Crystal record: VTa4NbC6 (P3m1)

VTa4NbC6 was modelled from TiTa4NbC6 (P3m1; itself made from TaC by substitution) by replacing Ti by V.

Method
r2SCAN: meta-GGA DFT (our DFT code), gave the structure
HSE06: hybrid DFT (our DFT code), at the r2SCAN geometry
PBEsol: plane-wave DFT (our DFT code), relaxed for itself

Computing times, on virtual CPUs of a shared AMD EPYC server
Method | k-points | One run
r2SCAN (our DFT code) | 12×12×2 | 72 s on 1 CPU
PBEsol (our DFT code) | 12×12×2 | 30 s on 1 CPU
rMS-RPBEl (VASP) | 12×12×2 | not given
rSCAN (VASP) | 12×12×2 | not given
HSE06 (our DFT code) | 11×11×2 | 1.7 min on 4 CPUs
HSE12s (our DFT code) | 11×11×2 | 1.7 min on 4 CPUs
One run is the wall time to compute the 12-atom cell from scratch, at fixed geometry with those k-points, plus any analysis of its bands, orbitals and charges, which differs between methods.

The formation energy's elemental references include diamond-cubic C. HSE06 tends to make a metal's bands too wide and its moments too large, so a GGA is often nearer to measurement. The density of states is a broadened average over interpolated bands, and can be 20% or more from the value at the Fermi level itself.

Structure
The crystal is trigonal (P3m1). Its primitive cell in extended XYZ format, in Å:
12
Lattice="3.1315 0 0 -1.5657 2.7119 0 0 0 15.2495" pbc="T T T"
C 1.566 0.904 1.367
C 0 0 3.685
C 0 1.808 6.293
C 1.566 0.904 8.873
C 0 0 11.464
C 0 1.808 14.061
V 0 1.808 2.551
Nb 1.566 0.904 4.956
Ta 0 0 0.117
Ta 0 0 7.585
Ta 0 1.808 10.17
Ta 1.566 0.904 12.75

Properties
Formation energy (eV/atom): r2SCAN gives −0.690, PBEsol gives −0.632
Volume per atom (Å³): r2SCAN gives 10.79, PBEsol gives 10.61
Bulk modulus (GPa): PBEsol gives 334
Density of states within 0.4 eV of E_F (states/eV per atom): r2SCAN gives 0.35, HSE06 gives 0.29, PBEsol gives 0.36
Shear modulus (GPa): PBEsol gives 222

It has no band gap in r2SCAN, and the states at the Fermi level are mainly Ta d and V d. It has none in HSE06 or HSE12s either. The machine-learned potential PET-MAD-S 1.6 disagrees on the shear modulus, giving 147 GPa.

Stability
At 0 K, the machine-learned potential PET-MAD-S 1.6 finds no imaginary vibration in a supercell of 48 atoms.